Relaxed structures: MoF3

In MoF3, a fraction x of the Mo atoms was replaced by W. Every composition used one cell of 8 atoms with 2 of these sites, and the atoms and the lattice relaxed.

WF3 (C2/m), relaxed in r2SCAN+rVV10:
{"group": "C2/m", "cell": {"a": 4.538, "b": 7.855, "c": 5.426, "beta": 106.65}, "sites": [["F", "4i", 0.2352, 0.5, 0.7371], ["F", "8j", 0.2466, 0.1628, 0.7362], ["W", "4g", 0, 0.1667, 0]]}

WF3 (C2/m), relaxed in rVV10:
{"group": "C2/m", "cell": {"a": 4.634, "b": 8.027, "c": 5.465, "beta": 106.33}, "sites": [["F", "4i", 0.2381, 0.5, 0.7361], ["F", "8j", 0.2487, 0.1631, 0.7351], ["W", "4g", 0, 0.1666, 0]]}
